Relaxed structures: CsO3Cl

Films of CsO3Cl with (100) faces were cut to different thicknesses. Each has the bulk's composition, and bare surfaces. Indices refer to the conventional cell of the ordered crystal (Pmn21). The in-plane lattice was held at the bulk's, and all atoms relaxed.

The (100) surface of CsO3Cl (Pmn21), 16.4 Å film, relaxed in PBE (VASP):
25
Lattice="4.7094 0 0 0 6.8997 0 0 0 28.531" pbc="T T F"
O 2.173 5.317 6.676
O 0.802 0.205 7.6
Cl 2.184 6.506 7.6
Cs 4.603 3.42 7.735
O 2.429 5.955 8.99
O 2.306 2.484 9.751
O 4.019 3.712 10.949
Cs 0.056 0.093 10.951
Cl 2.556 3.336 10.976
O 2.359 2.441 12.175
O 2.358 5.873 13.054
O 0.713 0.28 14.265
Cs 4.703 3.532 14.265
Cl 2.162 6.753 14.265
O 2.358 5.873 15.477
O 2.359 2.441 16.356
Cs 0.056 0.093 17.58
Cl 2.556 3.336 17.555
O 4.019 3.712 17.582
O 2.306 2.484 18.78
O 2.429 5.955 19.541
Cs 4.603 3.42 20.796
O 0.802 0.205 20.931
Cl 2.184 6.506 20.931
O 2.173 5.317 21.855
